Computed properties of TaCuCo2 (P4/mmm)

TaCuCo2 was modelled from TaRuCo2 (P4/mmm; itself made from TaCo3 by substitution) by replacing Ru by Cu.

How was it computed?
We optimised the atoms and lattice with plane-wave PBEsol in VASP, keeping the symmetry. For comparison we relaxed it with the machine-learned potential PET-OMat-S.

Computing times, on virtual CPUs of a shared server
Method | k-points | One run
PBEsol (VASP) | 10×10×10 | 70 s on 1 CPU
PET-OMat-S | n/a | under 1 s on 1 CPU
One run is the wall time to compute the 4-atom cell from scratch, at fixed geometry with those k-points, plus any analysis of its bands, orbitals and charges, which differs between methods.

The density of states is a broadened average over interpolated bands, and can be 20% or more from the value at the Fermi level itself. The properties listed below are for a state with no moment on Co. The Fermi velocity is from interpolated bands, which at times puts it 10 to 20% too low.

What does the calculation predict?
Formation energy (eV/atom): PBEsol gives −0.172, PET-OMat-S gives −0.134
Volume per atom (Å³): PBEsol gives 11.93, PET-OMat-S gives 12.41
Bulk modulus (GPa): PET-OMat-S gives 212
Density of states at E_F (states/eV per atom): PBEsol gives 0.16
Mean Fermi velocity (10⁵ m/s): PBEsol gives 4.3

It has no band gap in PBEsol.

What is known of its stability?
At 0 K, PET-OMat-S finds no imaginary vibration in a supercell of 64 atoms.

Where are the atoms?
The crystal is tetragonal (P4/mmm). Its primitive cell in fractional coordinates:
a, b, c = 3.784, 3.784, 3.334 Å; α, β, γ = 90°, 90°, 90°
Co 0.5 0 0.5
Co 0 0.5 0.5
Cu 0.5 0.5 0
Ta 0 0 0